Relaxed structures: WCr2Si6

One point defect at a time was put into WCr2Si6: W vacancy; Cr-on-W antisite. The perfect cell has 36 atoms. Its lattice was held, and the atoms relaxed.

A neutral W vacancy in WCr2Si6 (C222), 36-atom cell, relaxed in PBEsol (GPAW):
{"group": "F222", "cell": {"a": 8.96, "b": 12.83, "c": 15.422}, "sites": [["Cr", "16k", 0.1205, 0.1676, 0.3746], ["Cr", "16k", 0.1257, 0.1692, 0.8758], ["Si", "8g", 0, 0, 0.166], ["Si", "8g", 0, 0, 0.3373], ["Si", "16k", 0.1187, 0.161, 0.5414], ["Si", "16k", 0.1198, 0.1694, 0.2073], ["Si", "16k", 0.1226, 0.1693, 0.7072], ["Si", "16k", 0.1288, 0.1721, 0.0404], ["Si", "16k", 0.2453, 0.0039, 0.42], ["W", "4a", 0, 0, 0], ["W", "8i", 0.25, 0.0008, 0.25]]}

A neutral Cr-on-W antisite in WCr2Si6 (C222), 36-atom cell, relaxed in PBEsol (GPAW):
{"group": "F222", "cell": {"a": 8.96, "b": 12.83, "c": 15.422}, "sites": [["Cr", "4b", 0, 0, 0.5], ["Cr", "16k", 0.1238, 0.1675, 0.3757], ["Cr", "16k", 0.1262, 0.1674, 0.8753], ["Si", "8g", 0, 0, 0.1666], ["Si", "8g", 0, 0, 0.3361], ["Si", "16k", 0.1209, 0.1697, 0.2074], ["Si", "16k", 0.1228, 0.1696, 0.7071], ["Si", "16k", 0.1241, 0.1666, 0.5417], ["Si", "16k", 0.1289, 0.1703, 0.0415], ["Si", "16k", 0.2464, 0.001, 0.418], ["W", "4a", 0, 0, 0], ["W", "8i", 0.25, 0.0008, 0.25]]}
